Relaxed structures: LuAuSn

Hydrostatic pressure was applied to LuAuSn. The atoms and the lattice relaxed at each pressure.

LuAuSn (F-43m), relaxed in PBE (GPAW):
{"group": "F-43m", "cell": {"a": 6.658}, "sites": [["Au", "4d", 0.25, 0.25, 0.75], ["Lu", "4b", 0, 0, 0.5], ["Sn", "4a", 0, 0, 0]]}

LuAuSn (F-43m), relaxed in PW91 (ABINIT):
{"group": "F-43m", "cell": {"a": 6.655}, "sites": [["Au", "4d", 0.25, 0.25, 0.75], ["Lu", "4b", 0, 0, 0.5], ["Sn", "4a", 0, 0, 0]]}

LuAuSn (F-43m), at 1 GPa, relaxed in PBE (GPAW):
{"group": "F-43m", "cell": {"a": 6.632}, "sites": [["Au", "4d", 0.25, 0.25, 0.75], ["Lu", "4b", 0, 0, 0.5], ["Sn", "4a", 0, 0, 0]]}

LuAuSn (F-43m), at 1 GPa, relaxed in r2SCAN (GPAW):
{"group": "F-43m", "cell": {"a": 6.584}, "sites": [["Au", "4d", 0.25, 0.25, 0.75], ["Lu", "4b", 0, 0, 0.5], ["Sn", "4a", 0, 0, 0]]}

LuAuSn (F-43m), at 1 GPa, relaxed in PBEsol (SIESTA):
{"group": "F-43m", "cell": {"a": 6.539}, "sites": [["Au", "4d", 0.25, 0.25, 0.75], ["Lu", "4b", 0, 0, 0.5], ["Sn", "4a", 0, 0, 0]]}

LuAuSn (F-43m), at 2 GPa, relaxed in PBE (GPAW):
{"group": "F-43m", "cell": {"a": 6.608}, "sites": [["Au", "4d", 0.25, 0.25, 0.75], ["Lu", "4b", 0, 0, 0.5], ["Sn", "4a", 0, 0, 0]]}

LuAuSn (F-43m), at 2 GPa, relaxed in r2SCAN (GPAW):
{"group": "F-43m", "cell": {"a": 6.563}, "sites": [["Au", "4d", 0.25, 0.25, 0.75], ["Lu", "4b", 0, 0, 0.5], ["Sn", "4a", 0, 0, 0]]}

LuAuSn (F-43m), at 2 GPa, relaxed in PBEsol (SIESTA):
{"group": "F-43m", "cell": {"a": 6.519}, "sites": [["Au", "4d", 0.25, 0.25, 0.75], ["Lu", "4b", 0, 0, 0.5], ["Sn", "4a", 0, 0, 0]]}

LuAuSn (F-43m), at 3 GPa, relaxed in PBE (GPAW):
{"group": "F-43m", "cell": {"a": 6.586}, "sites": [["Au", "4d", 0.25, 0.25, 0.75], ["Lu", "4b", 0, 0, 0.5], ["Sn", "4a", 0, 0, 0]]}

LuAuSn (F-43m), at 3 GPa, relaxed in PW91 (ABINIT):
{"group": "F-43m", "cell": {"a": 6.583}, "sites": [["Au", "4d", 0.25, 0.25, 0.75], ["Lu", "4b", 0, 0, 0.5], ["Sn", "4a", 0, 0, 0]]}

LuAuSn (F-43m), at 3 GPa, relaxed in r2SCAN (GPAW):
{"group": "F-43m", "cell": {"a": 6.543}, "sites": [["Au", "4d", 0.25, 0.25, 0.75], ["Lu", "4b", 0, 0, 0.5], ["Sn", "4a", 0, 0, 0]]}

LuAuSn (F-43m), at 3 GPa, relaxed in PBEsol (SIESTA):
{"group": "F-43m", "cell": {"a": 6.499}, "sites": [["Au", "4d", 0.25, 0.25, 0.75], ["Lu", "4b", 0, 0, 0.5], ["Sn", "4a", 0, 0, 0]]}
